Crystal record: V2Nb2MoWP6 (R3)

This crystal was derived from TaNbMoP3 (R3; itself made from MoP by substitution) by replacing Ta by V, then replacing 50% of the Mo by W in an ordered pattern.

Method
r2SCAN: meta-GGA DFT (our DFT code), gave the structure
HSE06: hybrid DFT (our DFT code), relaxed for itself
PBEsol: plane-wave DFT (our DFT code), relaxed for itself

Computing times, on virtual CPUs of a shared AMD EPYC server
Method | k-points | One run
r2SCAN (our DFT code) | 7×7×7 | 1.8 min on 1 CPU
PBEsol (our DFT code) | 7×7×7 | 71 s on 1 CPU
LAK (VASP) | 7×7×7 | not given
OFR2 (VASP) | 7×7×7 | not given
HSE06 (our DFT code) | 7×7×7 | 1.9 min on 8 CPUs
RPA@r2SCAN (VASP) | n/a | not given
PBEsol+DMFT (w2dynamics) | 8×8×8 | not given
One run is the wall time to compute the 12-atom cell from scratch, at fixed geometry with those k-points, plus any analysis of its bands, orbitals and charges, which differs between methods. The RPA's time for a cell covers about twenty starts of its program, on the primitive cell and several k-meshes, which count as one run. DMFT's k-points and times are for primitive cells, which can have fewer atoms, and one run covers its bands and all the iterations of its loop.

The formation energy's elemental references include orthorhombic P. HSE06 tends to make a metal's bands too wide and its moments too large, so a GGA is often nearer to measurement. The density of states is a broadened average over interpolated bands, and can be 20% or more from the value at the Fermi level itself.

Structure
Trigonal, R3 (No. 146, hexagonal axes), with a = 5.616 Å, c = 19.253 Å
P 9b (0.3228, 0.3288, 1/4), 9b (0.3379, 0.3274, 0.0833)
Nb 3a (0, 0, 0.9994), 3a (0, 0, 0.4994)
W 3a (0, 0, 0.3345)
Mo 3a (0, 0, 0.8344)
V 3a (0, 0, 0.1663), 3a (0, 0, 0.6662)

Properties
Property | r2SCAN | HSE06 | PBEsol
Formation energy (eV/atom) | −0.840 | −0.894 | −0.881
Volume per atom (Å³) | 14.61 | 14.27 | 14.26
Bulk modulus (GPa) | n/a | n/a | 209
Density of states within 0.4 eV of E_F (states/eV per atom) | 0.45 | 0.37 | 0.45
Shear modulus (GPa) | n/a | n/a | 132
Debye temperature from elasticity (K) | n/a | n/a | 579

It has no band gap in r2SCAN, and the states at the Fermi level are mainly V d and Nb d. It has none in HSE06 either. Dynamical mean-field theory (PBEsol+DMFT in w2dynamics; U = 3.2 eV and J = 0.53 eV on Mo d; U = 3 eV and J = 0.48 eV on Nb d; U = 4.9 eV and J = 0.64 eV on V d; a static U of 2 eV on P p) describes the paramagnet at 600 K. Such results depend on U and J, and some true Mott insulators stay metals. The paramagnet is a Fermi liquid. It has a mass enhancement of 1.2 and no large unscreened d moment.

Stability
At 0 K, r2SCAN finds no imaginary vibration at the zone centre. The RPA's numerical error is about 5 meV per atom in a crystal with a clear gap and 15 in one without, or at times three times that, so it doesn't resolve smaller differences. Between two structures, the frozen 4f shell of W can add up to 5 meV per atom for each 1% by which their volumes differ. In RPA@r2SCAN (VASP), at the r2SCAN geometry, this crystal's formation energy from the elements is −0.812 eV/atom, and its energy of mixing from VNbMoP3 and VNbWP3 in the R3 structure is −3.8 meV/atom.